Relaxed structures from a DFT study of interstitial Co in Si2ON2 (Cmc21)

They can include metastable forms and reference structures, such as a clean host or a free molecule. Learned potentials proposed many of the starting structures, and made any amorphous part.

A periodic cell (CoN32O16Si32, charge -4, atomic moments summing to 0.8 μB), relaxed in r2SCAN:
81
Lattice="8.8846 -5.5009 0 -8.8846 -5.5009 0 0 -5.5009 -9.712" pbc="T T T"
Si -2.827 -12.972 -9.699
Si 2.859 -12.971 -9.698
Si -1.571 -10.159 -9.698
Si 1.602 -10.158 -9.698
Si -1.2 -15.676 -9.628
Si 1.234 -15.676 -9.629
O -4.416 -12.661 -9.481
O 4.449 -12.662 -9.477
O 0.016 -9.874 -9.451
N -2.361 -14.427 -8.936
N 2.391 -14.425 -8.934
N -6.905 -11.667 -8.903
N -1.958 -11.666 -8.946
N 1.99 -11.666 -8.945
N 6.938 -11.667 -8.903
N -2.465 -8.906 -8.949
N 2.498 -8.906 -8.948
O 0.018 -15.585 -8.34
Si -1.578 -11.801 -7.273
Si 1.608 -11.8 -7.273
Si -6.059 -9.074 -7.3
Si 6.089 -9.076 -7.301
Si -2.872 -9.04 -7.286
Si 2.903 -9.04 -7.285
Si -1.51 -6.299 -7.273
Si 1.541 -6.298 -7.273
O 0.015 -12.045 -7.056
O -4.458 -9.333 -7.093
O 4.488 -9.335 -7.093
O 0.016 -6.767 -6.877
N -2.438 -13.075 -6.51
N 2.467 -13.073 -6.508
N -6.859 -10.343 -6.463
N -2.01 -10.314 -6.518
N 2.039 -10.313 -6.518
N 6.891 -10.343 -6.465
N -2.482 -7.554 -6.508
N 2.513 -7.554 -6.508
Si -1.557 -10.165 -4.838
Si 1.587 -10.164 -4.837
O 0.015 -9.725 -4.839
Si -6.06 -7.393 -4.827
Si -2.877 -7.426 -4.844
Si 2.908 -7.426 -4.844
Si 6.091 -7.395 -4.828
Si -1.575 -4.681 -4.828
Si 1.608 -4.68 -4.827
O -4.46 -7.103 -4.628
O 4.491 -7.104 -4.629
O 0.016 -4.449 -4.638
N -1.875 -11.668 -4.11
N 1.906 -11.666 -4.108
N -6.399 -8.916 -4.081
N -2.496 -8.923 -4.085
N 2.525 -8.922 -4.084
N 6.432 -8.917 -4.082
N -1.972 -6.18 -4.066
N 2.005 -6.179 -4.066
O 0.014 -2.111 -2.769
Si -2.863 -9.113 -2.39
Si 2.895 -9.111 -2.389
Si -7.675 -6.408 -2.429
Si 7.703 -6.408 -2.431
Si -1.575 -6.325 -2.405
Si 1.607 -6.324 -2.405
Si -2.793 -3.506 -2.397
Si 2.825 -3.504 -2.395
O -4.479 -9.305 -2.187
O 4.51 -9.309 -2.194
O 0.016 -6.602 -2.208
Co 0.015 -10.259 -1.666
N -2.479 -7.563 -1.665
N 2.513 -7.56 -1.664
N -1.936 -4.815 -1.653
N 1.966 -4.814 -1.653
N -2.048 -10.36 -1.646
N 2.079 -10.355 -1.641
N -6.468 -7.534 -1.645
N 6.496 -7.535 -1.645
Si -2.822 -1.86 -0.01
Si 2.854 -1.861 -0.01

A periodic cell (CoN64O32Si64, charge +1, atomic moments summing to 1.9 μB), relaxed in r2SCAN:
161
Lattice="-8.8846 0 9.712 8.8846 0 9.712 -8.8846 11.0019 0" pbc="T T T"
N -6.387 7.573 0.756
Si -2.878 1.919 2.433
Si -6.018 7.427 2.43
Si -7.315 10.176 2.434
Si -1.571 4.67 2.458
O -4.448 7.093 2.684
O -8.885 9.853 2.683
N -1.94 0.689 3.182
N 1.94 0.689 3.182
N -2.519 3.439 3.178
N -6.948 6.187 3.183
N -6.383 8.94 3.182
Si -1.571 0.833 4.859
Si 1.571 0.833 4.859
Si -6.018 3.577 4.851
Si -2.879 3.583 4.862
Si -7.315 6.338 4.853
Si -1.573 6.333 4.856
Si -11.755 9.086 4.856
Si -6.014 9.086 4.856
O 0 1.164 5.104
O -4.45 3.912 5.11
O -8.884 6.66 5.114
O -4.442 9.41 5.104
N -6.385 2.068 5.608
N -2.504 2.073 5.61
N 2.504 2.073 5.61
N -6.953 4.818 5.608
N -1.944 4.822 5.607
N -6.384 7.572 5.609
N -2.502 7.569 5.609
N -10.826 10.324 5.611
N -6.944 10.324 5.611
Si -6.013 1.911 7.275
Si -2.869 1.926 7.286
Si 2.869 1.926 7.286
Si -7.293 4.684 7.275
Si -1.572 4.675 7.283
Si 1.571 4.675 7.283
Si -11.759 7.434 7.28
Si -6.01 7.434 7.28
Si -2.871 7.422 7.284
Si -10.456 10.177 7.285
Si -7.314 10.177 7.285
Si -1.572 10.167 7.279
O -4.444 1.603 7.536
O 4.443 1.603 7.536
O 0 4.341 7.526
O -4.444 7.092 7.532
O -8.885 9.85 7.533
O -8.885 4.313 7.577
N -6.944 0.68 8.035
N -1.942 0.687 8.038
N 1.942 0.687 8.039
N -6.398 3.426 8.042
N -2.51 3.44 8.039
N 2.51 3.441 8.04
N -10.817 6.189 8.035
N -6.952 6.19 8.035
N -1.939 6.185 8.037
N 1.939 6.185 8.036
N -11.388 8.937 8.041
N -6.381 8.938 8.041
N -2.501 8.934 8.038
Co -8.885 3.83 9.639
Si -7.305 0.823 9.706
Si -1.573 0.83 9.713
Si 1.573 0.83 9.713
Si 7.306 0.823 9.706
Si -6 3.573 9.708
Si -2.871 3.588 9.714
Si 2.871 3.588 9.715
Si -1.571 6.334 9.711
Si 1.571 6.334 9.711
Si -10.44 6.362 9.702
Si -7.33 6.363 9.702
Si -14.906 9.081 9.712
Si -11.767 9.083 9.712
Si -6.002 9.084 9.713
Si -2.863 9.081 9.712
O -8.884 1.23 9.933
O 0 1.154 9.966
O -4.452 3.945 9.974
O 4.452 3.945 9.974
O 0 6.658 9.959
O -8.885 6.769 9.969
O -13.336 9.417 9.963
O -4.433 9.417 9.963
N -10.702 4.775 10.434
N -7.067 4.776 10.434
N -6.381 2.07 10.465
N -2.51 2.072 10.461
N 2.51 2.072 10.462
N 6.382 2.07 10.465
N -1.942 4.824 10.467
N 1.943 4.824 10.467
N -11.411 7.555 10.462
N -6.358 7.555 10.462
N -2.498 7.572 10.468
N -15.846 10.322 10.465
N -10.83 10.317 10.464
N -6.94 10.317 10.465
N -1.924 10.322 10.465
Si -6.007 1.919 12.145
Si -2.866 1.922 12.138
Si 2.866 1.922 12.138
Si -1.57 4.676 12.139
Si 1.57 4.676 12.139
Si -11.766 7.428 12.141
Si -6.004 7.428 12.142
Si -2.867 7.427 12.142
Si -10.456 10.173 12.137
Si -7.314 10.173 12.137
Si -1.57 10.176 12.146
Si -7.314 4.67 12.17
O -4.438 1.593 12.384
O 4.438 1.593 12.384
O -8.885 4.314 12.418
O 0 4.346 12.386
O -4.437 7.094 12.396
O -8.885 9.844 12.384
N -1.938 0.683 12.892
N 1.938 0.683 12.892
N -6.366 3.439 12.89
N -2.499 3.434 12.892
N 2.5 3.434 12.892
N -10.827 6.184 12.885
N -6.942 6.184 12.885
N -1.937 6.187 12.894
N -11.387 8.934 12.892
N -6.383 8.934 12.892
N -2.502 8.94 12.894
Si -1.569 0.827 14.565
Si 1.569 0.827 14.565
Si -6.005 3.583 14.574
Si -2.867 3.577 14.563
Si -7.311 6.333 14.568
Si -1.569 6.338 14.565
Si -11.757 9.081 14.567
Si -6.013 9.081 14.567
O 0 1.156 14.818
O -4.435 3.912 14.821
O -8.884 6.656 14.801
O -4.442 9.41 14.816
N -2.5 2.068 15.32
N -6.941 4.822 15.319
N -1.932 4.818 15.32
N -6.382 7.569 15.321
N -2.501 7.572 15.321
N -10.826 10.319 15.319
N -6.944 10.319 15.319
Si -2.872 1.911 16.987
Si -1.592 4.684 16.987
Si -6.013 7.423 16.996
Si -7.313 10.167 16.991
O -4.44 7.092 17.244
O -8.885 9.848 17.244
N -1.941 0.68 17.747
N -6.383 8.934 17.75
N -2.487 3.425 17.754
Si -2.884 3.572 19.42

A periodic cell (CoN64O32Si64, charge -1), relaxed in r2SCAN:
161
Lattice="-8.8846 0 9.712 8.8846 0 9.712 -8.8846 11.0019 0" pbc="T T T"
N -6.384 7.575 0.756
Si -1.608 4.65 2.404
Si -6.013 7.416 2.426
Si -7.316 10.168 2.433
Si -2.914 1.921 2.467
O -4.443 7.099 2.686
O -8.884 9.829 2.685
N -1.908 0.693 3.187
N 1.939 0.679 3.186
N -2.523 3.429 3.208
N -6.935 6.171 3.179
N -6.383 8.929 3.184
Si -7.304 6.321 4.85
Si -1.565 0.826 4.862
Si 1.576 0.828 4.863
Si -6.01 3.575 4.876
Si -2.873 3.574 4.877
Si -1.58 6.32 4.85
Si -11.753 9.081 4.859
Si -6.013 9.074 4.857
O 0.005 1.147 5.127
O -8.873 6.662 5.099
O -4.442 9.402 5.103
O -4.441 3.902 5.156
N -6.389 2.064 5.624
N -2.494 2.063 5.626
N 2.494 2.072 5.607
N -6.943 4.816 5.619
N -1.941 4.816 5.62
N -6.375 7.561 5.611
N -2.509 7.56 5.613
N -10.827 10.32 5.618
N -6.939 10.314 5.611
Si -6.018 1.918 7.295
Si -2.867 1.917 7.296
Si 2.876 1.936 7.29
Si -7.321 4.67 7.289
Si -1.564 4.67 7.29
Si 1.582 4.667 7.283
Si -11.749 7.425 7.284
Si -6.014 7.416 7.288
Si -2.87 7.415 7.289
Si -10.449 10.173 7.291
Si -7.304 10.177 7.287
Si -1.581 10.177 7.289
O 4.442 1.519 7.444
O -4.442 1.588 7.547
O -8.889 4.337 7.531
O 0.004 4.337 7.53
O -4.442 7.077 7.541
O -8.876 9.839 7.53
N -6.959 0.685 8.049
N -1.926 0.684 8.05
N 1.942 0.685 8.036
N -6.381 3.434 8.044
N -2.503 3.433 8.045
N 2.529 3.448 8.011
N -10.817 6.188 8.033
N -6.955 6.184 8.043
N -1.93 6.183 8.044
N 1.931 6.189 8.031
N -11.379 8.937 8.043
N -6.373 8.932 8.038
N -2.51 8.93 8.039
O 4.44 4.886 9.413
Si 3.185 3.773 9.622
Si 5.695 3.775 9.623
Si -7.334 0.832 9.724
Si -1.551 0.83 9.724
Si 1.592 0.835 9.714
Si 7.291 0.835 9.717
Si -6.016 3.577 9.719
Si -2.868 3.576 9.72
Si -10.487 6.303 9.721
Si -7.331 6.322 9.718
Si -1.553 6.322 9.719
Si 1.601 6.303 9.719
Si -14.901 9.081 9.714
Si -11.753 9.08 9.715
Si -6.019 9.073 9.716
Si -2.864 9.072 9.718
O -8.904 1.171 9.982
O 0.019 1.169 9.981
O -4.442 3.899 9.97
O -8.905 6.623 9.976
O 0.02 6.624 9.976
O -13.327 9.421 9.956
O -4.441 9.4 9.972
Co 4.44 2.116 10.218
N 2.556 2.032 10.485
N 6.325 2.028 10.491
N -6.387 2.064 10.47
N -2.497 2.064 10.471
N -10.885 4.796 10.463
N -6.947 4.814 10.469
N -1.937 4.813 10.471
N 1.998 4.797 10.461
N -11.385 7.574 10.47
N -6.391 7.56 10.465
N -2.493 7.559 10.467
N -15.837 10.32 10.47
N -10.817 10.319 10.471
N -6.96 10.302 10.461
N -1.922 10.3 10.463
Si -6.019 1.923 12.146
Si -2.866 1.923 12.147
Si -7.335 4.669 12.14
Si -1.549 4.668 12.142
Si 1.608 4.65 12.115
Si -11.756 7.415 12.139
Si -6.018 7.423 12.14
Si -2.866 7.421 12.142
Si -10.452 10.168 12.146
Si -7.313 10.184 12.142
Si -1.568 10.181 12.144
Si 2.923 1.925 12.173
O -4.443 1.604 12.391
O -8.909 4.341 12.372
O 0.025 4.339 12.374
O -4.442 7.09 12.378
O -8.883 9.833 12.397
O 4.446 1.427 12.65
N -1.94 0.679 12.899
N 1.915 0.696 12.896
N -6.396 3.435 12.894
N -2.487 3.433 12.895
N 2.528 3.432 12.918
N -10.835 6.17 12.892
N -6.956 6.185 12.889
N -1.928 6.184 12.891
N -11.384 8.928 12.897
N -6.377 8.939 12.893
N -2.506 8.938 12.894
Si -1.575 0.828 14.576
Si 1.567 0.828 14.57
Si -6.019 3.581 14.571
Si -2.864 3.581 14.572
Si -7.323 6.333 14.565
Si -1.561 6.332 14.567
Si -11.755 9.073 14.57
Si -6.015 9.082 14.57
O -0.004 1.146 14.836
O -4.442 3.909 14.796
O -8.896 6.663 14.81
O -4.442 9.397 14.825
N -2.492 2.072 15.321
N -6.955 4.824 15.311
N -1.93 4.824 15.313
N -6.399 7.574 15.32
N -2.485 7.573 15.321
N -10.83 10.314 15.325
N -6.942 10.32 15.329
Si -2.876 1.936 17.003
Si -1.582 4.666 16.998
Si -6.02 7.426 16.995
Si -7.32 10.175 17.001
O -4.442 7.138 17.203
O -8.893 9.841 17.242
N -2.529 3.447 17.726
N -1.944 0.685 17.752
N -6.39 8.939 17.753

A periodic cell (CoN64O32Si64, charge -3), relaxed in r2SCAN:
161
Lattice="-8.8846 0 9.712 8.8846 0 9.712 -8.8846 11.0019 0" pbc="T T T"
N -6.387 7.575 0.753
Si -1.635 4.605 2.398
Si -6.022 7.409 2.423
Si -7.337 10.17 2.427
Si -3.219 1.871 2.538
O -4.442 7.137 2.683
O -8.914 9.88 2.67
N -2.026 0.682 3.189
N 1.946 0.675 3.178
N -2.553 3.423 3.205
N -6.928 6.159 3.171
N -6.415 8.924 3.181
O -4.443 1.765 3.77
Si -1.615 0.836 4.836
Si 1.556 0.823 4.849
Si -7.297 6.299 4.84
Si -1.586 6.299 4.84
Si -11.749 9.08 4.848
Si -6.023 9.072 4.85
Si -5.966 3.558 4.86
Si -2.918 3.559 4.86
O -0.02 1.113 5.066
O -8.869 6.652 5.087
O -4.442 9.394 5.075
O -4.442 3.995 5.272
N 2.463 2.069 5.598
N -6.945 4.805 5.612
N -1.939 4.805 5.612
N -6.384 7.56 5.604
N -2.5 7.56 5.604
N -10.848 10.323 5.621
N -6.938 10.318 5.611
N -6.439 2.091 5.662
N -2.445 2.092 5.662
O 4.443 1.469 7.346
Si -6.024 1.933 7.3
Si -2.861 1.933 7.3
Si 2.883 1.926 7.279
Si -7.33 4.666 7.274
Si -1.554 4.666 7.274
Si 1.608 4.654 7.295
Si -11.744 7.423 7.279
Si -6.02 7.416 7.279
Si -2.863 7.416 7.279
Si -10.46 10.181 7.285
Si -7.308 10.19 7.292
Si -1.576 10.19 7.292
O -4.442 1.623 7.549
O -8.903 4.346 7.524
O 0.019 4.346 7.525
O -4.442 7.1 7.529
O -8.884 9.857 7.519
N 1.945 0.69 8.042
N 2.566 3.439 7.994
N -10.829 6.185 8.031
N -6.952 6.181 8.038
N -1.931 6.181 8.038
N 1.945 6.185 8.031
N -11.374 8.933 8.042
N -6.392 8.928 8.031
N -2.492 8.928 8.031
N -6.94 0.681 8.056
N -1.944 0.681 8.055
N -6.399 3.44 8.06
N -2.485 3.44 8.06
O 4.442 4.854 9.49
Si -7.336 0.829 9.72
Si -1.548 0.829 9.72
Si 1.62 0.893 9.74
Si 7.266 0.893 9.74
Si -6.021 3.58 9.725
Si -2.862 3.58 9.725
Si 3.215 3.672 9.655
Si 5.67 3.673 9.656
Si -10.505 6.275 9.725
Si -7.342 6.322 9.709
Si -1.541 6.322 9.709
Si 1.621 6.275 9.725
Si -14.903 9.077 9.713
Si -11.749 9.078 9.713
Si -6.027 9.083 9.708
Si -2.857 9.083 9.708
O -13.326 9.416 9.949
O -4.442 9.356 9.933
O -8.9 1.16 9.963
O 0.016 1.16 9.963
O -4.442 3.896 9.97
O -8.916 6.619 9.955
O 0.032 6.619 9.955
Co 4.443 2.003 10.466
N -6.392 2.065 10.473
N -2.491 2.065 10.473
N 2.485 2.141 10.483
N 6.401 2.141 10.484
N -10.891 4.787 10.458
N -6.947 4.82 10.473
N -1.936 4.82 10.473
N 2.006 4.786 10.458
N -11.38 7.575 10.466
N -6.413 7.567 10.458
N -2.471 7.567 10.459
N -15.835 10.318 10.47
N -10.818 10.318 10.47
N -6.934 10.329 10.453
N -1.951 10.33 10.453
Si -6.021 1.925 12.145
Si -2.863 1.925 12.145
Si 1.636 4.605 12.11
Si -7.348 4.668 12.14
Si -1.536 4.668 12.141
Si -11.746 7.409 12.136
Si -6.024 7.42 12.128
Si -2.86 7.419 12.129
Si -10.431 10.17 12.14
Si -7.27 10.219 12.136
Si -1.615 10.219 12.136
Si 3.22 1.871 12.25
O -4.442 1.612 12.386
O -8.914 4.341 12.369
O 0.03 4.341 12.369
O -4.442 7.087 12.352
O -8.855 9.879 12.382
N -1.946 0.675 12.89
N 2.026 0.682 12.901
N -6.403 3.435 12.891
N -2.482 3.434 12.892
N 2.554 3.422 12.917
N -10.84 6.16 12.884
N -6.951 6.181 12.89
N -1.933 6.181 12.89
N -11.353 8.924 12.894
N -6.385 8.926 12.886
N -2.5 8.926 12.886
Si 1.615 0.836 14.548
Si -1.556 0.823 14.561
Si -6.027 3.572 14.569
Si -2.857 3.572 14.569
Si -7.327 6.326 14.565
Si -1.557 6.326 14.565
Si -11.746 9.072 14.562
Si -6.019 9.079 14.56
O 0.021 1.113 14.778
O -4.442 3.877 14.784
O -8.899 6.653 14.799
O -4.442 9.364 14.808
N -2.463 2.069 15.31
N -6.943 4.823 15.314
N -1.941 4.823 15.314
N -6.409 7.573 15.316
N -2.474 7.573 15.317
N -10.831 10.318 15.324
N -6.921 10.322 15.333
Si -2.882 1.927 16.991
Si -1.607 4.654 17.007
Si -6.024 7.422 16.991
Si -7.309 10.181 16.998
O -4.442 7.148 17.182
O -8.885 9.857 17.232
N -2.565 3.439 17.706
N -1.944 0.69 17.754
N -6.394 8.933 17.753

A periodic cell (CoN64O32Si64, charge -2, atomic moments summing to 1 μB), relaxed in r2SCAN:
161
Lattice="-8.8846 0 9.712 8.8846 0 9.712 -8.8846 11.0019 0" pbc="T T T"
N -6.366 7.571 0.734
Si -2.857 1.915 2.447
Si -1.571 4.676 2.427
Si -5.994 7.412 2.406
Si -7.304 10.165 2.436
O -4.421 7.088 2.647
O -8.885 9.826 2.637
N -1.945 0.667 3.197
N 1.943 0.668 3.199
N -2.485 3.433 3.187
N -6.913 6.172 3.165
N -6.361 8.915 3.155
Si -7.299 6.311 4.838
Si -1.57 6.331 4.849
Si -6.004 9.059 4.837
Si -1.574 0.779 4.899
Si 1.571 0.779 4.902
Si -5.999 3.575 4.861
Si -2.851 3.562 4.865
O -8.886 6.551 4.993
O -0.001 1.175 5.057
O -4.426 3.904 5.1
O -4.431 9.397 5.083
N -6.376 2.067 5.619
N -2.498 2.058 5.619
N 2.496 2.059 5.62
N -6.926 4.808 5.611
N -1.928 4.822 5.605
N -6.344 7.53 5.585
N -2.494 7.571 5.606
N -10.808 10.248 5.565
N -6.969 10.244 5.564
O -8.896 8.568 6.758
Si -10.055 9.765 7.115
Si -7.731 9.75 7.108
Si -5.997 1.92 7.292
Si -2.846 1.946 7.314
Si 2.845 1.953 7.315
Si -7.309 4.661 7.279
Si -1.573 4.69 7.287
Si 1.576 4.695 7.287
Si -11.758 7.412 7.276
Si -6.012 7.413 7.276
Si -2.863 7.433 7.28
Si -1.573 10.18 7.286
O -4.433 1.608 7.541
O 4.43 1.605 7.541
O -8.886 4.34 7.512
O 0.002 4.346 7.539
O -4.432 7.102 7.532
Co 0.004 0.403 7.752
N -6.941 0.686 8.044
N -6.393 3.422 8.049
N -2.572 3.519 8.023
N 2.584 3.53 8.022
N -10.855 6.154 8.034
N -6.916 6.154 8.035
N -1.907 6.216 8.028
N 1.903 6.223 8.027
N -11.324 8.903 8.009
N -6.455 8.902 8.007
N -2.502 8.943 8.033
N -1.88 0.854 8.102
N 1.867 0.882 8.109
Si -7.306 0.821 9.721
Si 7.304 0.819 9.72
Si -1.505 0.853 9.736
Si 1.504 0.862 9.74
Si -11.749 3.578 9.722
Si -6.021 3.579 9.721
Si -2.886 3.578 9.712
Si 2.887 3.584 9.714
Si -10.462 6.332 9.696
Si -7.309 6.334 9.696
Si -1.573 6.337 9.709
Si 1.568 6.34 9.709
Si -14.867 9.087 9.702
Si -11.698 9.11 9.661
Si -6.077 9.113 9.658
Si -2.906 9.085 9.701
O -8.886 6.646 9.923
O -13.291 9.401 9.907
O -4.482 9.401 9.896
O -8.886 1.123 9.964
O -4.459 3.921 9.983
O 4.46 3.924 9.989
O -0.003 6.67 9.984
O -0.003 1.29 10.306
N -2.524 7.568 10.446
N -6.396 2.069 10.48
N -2.524 2.086 10.485
N 2.522 2.093 10.489
N 6.392 2.067 10.479
N -10.817 4.821 10.466
N -6.95 4.824 10.467
N -1.948 4.826 10.458
N 1.946 4.83 10.458
N -11.364 7.585 10.452
N -6.409 7.589 10.451
N -15.801 10.317 10.47
N -10.819 10.335 10.48
N -6.949 10.341 10.48
N -1.971 10.314 10.47
Si -2.881 1.93 12.14
Si 2.88 1.934 12.142
Si -7.314 4.678 12.139
Si -1.579 4.666 12.13
Si 1.576 4.669 12.13
Si -11.736 7.436 12.119
Si -6.037 7.439 12.119
Si -2.894 7.411 12.119
Si -10.454 10.189 12.138
Si -7.316 10.192 12.137
Si -1.582 10.164 12.147
Si -6.03 1.915 12.159
O -4.454 1.609 12.412
O 4.453 1.61 12.414
O -8.885 4.349 12.384
O -0.001 4.362 12.375
O -4.468 7.09 12.359
O -8.885 9.868 12.427
N -1.964 0.685 12.908
N 1.96 0.689 12.908
N -6.4 3.435 12.899
N -2.503 3.435 12.904
N 2.502 3.439 12.905
N -10.819 6.19 12.887
N -6.952 6.192 12.887
N -1.975 6.17 12.877
N -11.37 8.935 12.892
N -6.4 8.938 12.892
N -2.524 8.914 12.867
Si -1.588 6.31 14.55
Si -2.883 9.058 14.549
Si -1.576 0.834 14.571
Si 1.574 0.835 14.571
Si -6.035 3.563 14.576
Si -2.887 3.572 14.571
Si -7.315 6.332 14.561
Si -11.745 9.08 14.561
Si -6.026 9.082 14.56
O -0.001 1.162 14.821
O -4.459 3.902 14.81
O -8.885 6.67 14.808
O -4.456 9.397 14.794
N -2.511 2.065 15.331
N -6.955 4.824 15.317
N -1.96 4.806 15.323
N -2.543 7.529 15.296
N -6.393 7.574 15.318
N -10.819 10.319 15.324
N -6.952 10.322 15.324
Si -2.89 1.918 17.005
Si -1.579 4.66 16.991
Si -6.022 7.436 16.992
Si -7.312 10.182 16.998
O -4.455 7.099 17.243
O -8.885 9.854 17.249
N -6.381 8.947 17.745
N -1.947 0.683 17.756
N -2.494 3.421 17.76

A periodic cell (CoN64O32Si64, atomic moments summing to 1.1 μB), relaxed in r2SCAN:
161
Lattice="-8.8846 0 9.712 8.8846 0 9.712 -8.8846 11.0019 0" pbc="T T T"
N -6.388 7.573 0.756
Si -2.876 1.921 2.427
Si -6.015 7.424 2.429
Si -7.312 10.178 2.426
Si -1.587 4.674 2.456
O -4.446 7.094 2.682
O -8.885 9.856 2.671
N -1.943 0.687 3.181
N 1.943 0.687 3.181
N -2.515 3.433 3.188
N -6.943 6.184 3.186
N -6.385 8.938 3.179
Si -1.573 0.83 4.858
Si 1.573 0.83 4.858
Si -6.026 3.577 4.858
Si -2.882 3.579 4.867
Si -7.315 6.334 4.859
Si -1.577 6.331 4.859
Si -11.757 9.082 4.852
Si -6.012 9.083 4.852
O 0 1.157 5.098
O -4.454 3.907 5.11
O -8.884 6.664 5.105
O -4.439 9.408 5.094
N -6.387 2.064 5.609
N -2.503 2.07 5.614
N 2.503 2.07 5.614
N -6.966 4.812 5.613
N -1.948 4.819 5.612
N -6.378 7.571 5.602
N -2.5 7.57 5.612
N -10.831 10.323 5.609
N -6.938 10.323 5.609
Si -6.01 1.922 7.279
Si -2.867 1.921 7.29
Si 2.867 1.921 7.29
Si -7.304 4.684 7.294
Si -1.574 4.674 7.288
Si 1.574 4.674 7.288
Si -11.752 7.429 7.28
Si -6.017 7.429 7.28
Si -2.875 7.424 7.285
Si -10.457 10.173 7.284
Si -7.312 10.173 7.285
Si -1.573 10.173 7.282
O -4.441 1.593 7.53
O 4.44 1.593 7.53
O 0 4.349 7.526
O -4.446 7.092 7.525
O -8.885 9.852 7.516
O -8.885 4.292 7.594
N -6.943 0.686 8.035
N -1.938 0.683 8.039
N 1.938 0.683 8.039
N -6.364 3.44 8.032
N -2.507 3.436 8.042
N 2.507 3.437 8.042
N -10.798 6.203 8.017
N -6.97 6.203 8.018
N -1.944 6.185 8.04
N 1.944 6.186 8.04
N -11.388 8.937 8.035
N -6.381 8.937 8.035
N -2.503 8.935 8.039
Si -7.31 0.831 9.708
Si -1.573 0.821 9.714
Si 1.573 0.821 9.715
Si 7.311 0.83 9.708
Si -11.76 3.582 9.707
Si -6.009 3.583 9.707
Si -2.872 3.582 9.718
Si 2.872 3.582 9.718
Si -1.573 6.331 9.713
Si 1.573 6.331 9.713
Si -10.281 6.405 9.672
Si -7.487 6.405 9.672
Si -14.895 9.081 9.713
Si -11.75 9.055 9.715
Si -6.018 9.056 9.715
Si -2.874 9.08 9.713
Co -8.885 4.479 9.796
O -8.884 7.307 9.851
O 0 1.147 9.963
O -8.884 1.179 9.953
O -4.446 3.923 9.976
O 4.446 3.922 9.976
O 0 6.654 9.957
O -13.324 9.4 9.962
O -4.445 9.401 9.962
N -11.405 7.528 10.447
N -6.363 7.528 10.447
N -6.382 2.072 10.464
N -2.503 2.068 10.466
N 2.503 2.068 10.466
N 6.382 2.072 10.464
N -10.772 4.808 10.458
N -6.998 4.809 10.458
N -1.943 4.821 10.47
N 1.943 4.822 10.47
N -2.497 7.573 10.469
N -15.828 10.325 10.464
N -10.831 10.312 10.464
N -6.939 10.311 10.465
N -1.941 10.324 10.463
Si -6.009 1.921 12.139
Si -2.866 1.919 12.141
Si 2.866 1.92 12.141
Si -1.571 4.675 12.143
Si 1.571 4.675 12.143
Si -11.761 7.418 12.115
Si -6.008 7.418 12.116
Si -2.87 7.424 12.142
Si -10.456 10.166 12.134
Si -7.313 10.166 12.135
Si -1.573 10.177 12.138
Si -7.298 4.674 12.169
O -4.44 1.597 12.385
O 4.44 1.596 12.385
O -8.885 4.337 12.401
O 0 4.348 12.387
O -4.439 7.094 12.395
O -8.885 9.852 12.395
N -1.944 0.676 12.893
N 1.944 0.676 12.893
N -6.37 3.434 12.901
N -2.496 3.431 12.896
N 2.496 3.431 12.896
N -10.831 6.184 12.895
N -6.938 6.184 12.895
N -1.941 6.184 12.898
N -11.383 8.924 12.886
N -6.386 8.924 12.887
N -2.5 8.938 12.89
Si -1.571 0.822 14.565
Si 1.571 0.822 14.565
Si -6.002 3.579 14.579
Si -2.858 3.577 14.57
Si -7.308 6.331 14.572
Si -1.569 6.334 14.571
Si -11.754 9.075 14.559
Si -6.015 9.076 14.559
O 0 1.15 14.812
O -4.431 3.907 14.821
O -8.885 6.647 14.807
O -4.445 9.408 14.806
N -2.498 2.064 15.321
N -6.937 4.819 15.325
N -1.919 4.812 15.325
N -6.384 7.57 15.324
N -2.506 7.571 15.314
N -10.828 10.315 15.32
N -6.942 10.315 15.32
Si -2.875 1.922 16.991
Si -1.581 4.684 17.006
Si -6.009 7.424 16.997
Si -7.311 10.173 16.994
O -4.439 7.092 17.237
O -8.885 9.853 17.242
N -1.942 0.686 17.747
N -2.521 3.44 17.743
N -6.381 8.935 17.751
